Relaxed structures: Li5NBr2

Shear strain was applied to Li5NBr2 between [010] and [100]. The strain is the decrease of the right angle between them, in hundredths of a radian. Only the atoms relaxed in the strained cells.

Li5NBr2 (Immm), relaxed in LDA (VASP):
{"group": "Immm", "cell": {"a": 3.827, "b": 5.876, "c": 11.443}, "sites": [["Br", "4j", 0, 0.5, 0.1741], ["Li", "2a", 0, 0, 0], ["Li", "8l", 0, 0.2814, 0.3791], ["N", "2b", 0, 0.5, 0.5]]}

Li5NBr2 (Immm), relaxed in rSCAN (VASP):
{"group": "Immm", "cell": {"a": 3.889, "b": 6.011, "c": 11.732}, "sites": [["Br", "4j", 0, 0.5, 0.1744], ["Li", "2a", 0, 0, 0], ["Li", "8l", 0, 0.2831, 0.3804], ["N", "2b", 0, 0.5, 0.5]]}

Li5NBr2 (Immm), relaxed in B1WC (VASP):
{"group": "Immm", "cell": {"a": 3.867, "b": 5.97, "c": 11.616}, "sites": [["Br", "4j", 0, 0.5, 0.1744], ["Li", "2a", 0, 0, 0], ["Li", "8l", 0, 0.2825, 0.3799], ["N", "2b", 0, 0.5, 0.5]]}

Li5NBr2 (Immm), +1.12% shear strain between [010] and [100], relaxed in HSE06 (our DFT code):
{"group": "C2/m", "cell": {"a": 7.125, "b": 11.736, "c": 3.881, "beta": 122.35}, "sites": [["Br", "4h", 0, 0.3257, 0.5], ["Li", "2a", 0, 0, 0], ["Li", "8j", 0.2156, 0.1186, 0.7141], ["N", "2c", 0, 0, 0.5]]}

Li5NBr2 (Immm), +1.12% shear strain between [010] and [100], relaxed in PBEsol (our DFT code):
{"group": "C2/m", "cell": {"a": 7.085, "b": 11.636, "c": 3.87, "beta": 122.46}, "sites": [["Br", "4h", 0, 0.3256, 0.5], ["Li", "2a", 0, 0, 0], ["Li", "8j", 0.2175, 0.12, 0.7166], ["N", "2c", 0, 0, 0.5]]}

Li5NBr2 (Immm), +1.12% shear strain between [010] and [100], relaxed in r2SCAN (our DFT code):
{"group": "C2/m", "cell": {"a": 7.131, "b": 11.73, "c": 3.891, "beta": 122.43}, "sites": [["Br", "4h", 0, 0.3259, 0.5], ["Li", "2a", 0, 0, 0], ["Li", "8j", 0.2164, 0.1193, 0.7152], ["N", "2c", 0, 0, 0.5]]}

Li5NBr2 (Immm), +1.12% shear strain between [010] and [100], relaxed in rSCAN (VASP):
{"group": "C2/m", "cell": {"a": 7.123, "b": 11.732, "c": 3.889, "beta": 122.45}, "sites": [["Br", "4h", 0, 0.3255, 0.5], ["Li", "2a", 0, 0, 0], ["Li", "8j", 0.2169, 0.1196, 0.7158], ["N", "2c", 0, 0, 0.5]]}

Li5NBr2 (Immm), +1.12% shear strain between [010] and [100], relaxed in B1WC (VASP):
{"group": "C2/m", "cell": {"a": 7.077, "b": 11.617, "c": 3.867, "beta": 122.48}, "sites": [["Br", "4h", 0, 0.3256, 0.5], ["Li", "2a", 0, 0, 0], ["Li", "8j", 0.2176, 0.1202, 0.7168], ["N", "2c", 0, 0, 0.5]]}

Li5NBr2 (Immm), +2.25% shear strain between [010] and [100], relaxed in HSE06 (our DFT code):
{"group": "C2/m", "cell": {"a": 7.089, "b": 11.736, "c": 3.881, "beta": 121.9}, "sites": [["Br", "4h", 0, 0.3256, 0.5], ["Li", "2a", 0, 0, 0], ["Li", "8j", 0.2155, 0.1186, 0.7126], ["N", "2c", 0, 0, 0.5]]}

Li5NBr2 (Immm), +2.25% shear strain between [010] and [100], relaxed in PBEsol (our DFT code):
{"group": "C2/m", "cell": {"a": 7.048, "b": 11.636, "c": 3.87, "beta": 122.0}, "sites": [["Br", "4h", 0, 0.3255, 0.5], ["Li", "2a", 0, 0, 0], ["Li", "8j", 0.2174, 0.12, 0.7156], ["N", "2c", 0, 0, 0.5]]}

Li5NBr2 (Immm), +2.25% shear strain between [010] and [100], relaxed in r2SCAN (our DFT code):
{"group": "C2/m", "cell": {"a": 7.094, "b": 11.73, "c": 3.891, "beta": 121.97}, "sites": [["Br", "4h", 0, 0.3258, 0.5], ["Li", "2a", 0, 0, 0], ["Li", "8j", 0.2164, 0.1193, 0.714], ["N", "2c", 0, 0, 0.5]]}

Li5NBr2 (Immm), +2.25% shear strain between [010] and [100], relaxed in rSCAN (VASP):
{"group": "C2/m", "cell": {"a": 7.086, "b": 11.732, "c": 3.889, "beta": 121.99}, "sites": [["Br", "4h", 0, 0.3255, 0.5], ["Li", "2a", 0, 0, 0], ["Li", "8j", 0.2169, 0.1196, 0.7145], ["N", "2c", 0, 0, 0.5]]}

Li5NBr2 (Immm), +2.25% shear strain between [010] and [100], relaxed in B1WC (VASP):
{"group": "C2/m", "cell": {"a": 7.04, "b": 11.617, "c": 3.867, "beta": 122.02}, "sites": [["Br", "4h", 0, 0.3255, 0.5], ["Li", "2a", 0, 0, 0], ["Li", "8j", 0.2175, 0.1202, 0.7159], ["N", "2c", 0, 0, 0.5]]}

Li5NBr2 (Immm), +3.38% shear strain between [010] and [100], relaxed in HSE06 (our DFT code):
{"group": "C2/m", "cell": {"a": 7.052, "b": 11.736, "c": 3.881, "beta": 121.43}, "sites": [["Br", "4h", 0, 0.3255, 0.5], ["Li", "2a", 0, 0, 0], ["Li", "8j", 0.2154, 0.1186, 0.711], ["N", "2c", 0, 0, 0.5]]}

Li5NBr2 (Immm), +3.38% shear strain between [010] and [100], relaxed in PBEsol (our DFT code):
{"group": "C2/m", "cell": {"a": 7.012, "b": 11.636, "c": 3.87, "beta": 121.54}, "sites": [["Br", "4h", 0, 0.3254, 0.5], ["Li", "2a", 0, 0, 0], ["Li", "8j", 0.2173, 0.12, 0.7146], ["N", "2c", 0, 0, 0.5]]}

Li5NBr2 (Immm), +3.38% shear strain between [010] and [100], relaxed in r2SCAN (our DFT code):
{"group": "C2/m", "cell": {"a": 7.057, "b": 11.73, "c": 3.892, "beta": 121.51}, "sites": [["Br", "4h", 0, 0.3257, 0.5], ["Li", "2a", 0, 0, 0], ["Li", "8j", 0.2163, 0.1193, 0.7127], ["N", "2c", 0, 0, 0.5]]}

Li5NBr2 (Immm), +3.38% shear strain between [010] and [100], relaxed in LDA (VASP):
{"group": "C2/m", "cell": {"a": 6.904, "b": 11.441, "c": 3.828, "beta": 121.71}, "sites": [["Br", "4h", 0, 0.3258, 0.5], ["Li", "2a", 0, 0, 0], ["Li", "8j", 0.2185, 0.1209, 0.717], ["N", "2c", 0, 0, 0.5]]}

Li5NBr2 (Immm), +3.38% shear strain between [010] and [100], relaxed in rSCAN (VASP):
{"group": "C2/m", "cell": {"a": 7.049, "b": 11.732, "c": 3.889, "beta": 121.53}, "sites": [["Br", "4h", 0, 0.3254, 0.5], ["Li", "2a", 0, 0, 0], ["Li", "8j", 0.2168, 0.1196, 0.7133], ["N", "2c", 0, 0, 0.5]]}

Li5NBr2 (Immm), +3.38% shear strain between [010] and [100], relaxed in B1WC (VASP):
{"group": "C2/m", "cell": {"a": 7.004, "b": 11.617, "c": 3.867, "beta": 121.56}, "sites": [["Br", "4h", 0, 0.3254, 0.5], ["Li", "2a", 0, 0, 0], ["Li", "8j", 0.2174, 0.1202, 0.715], ["N", "2c", 0, 0, 0.5]]}
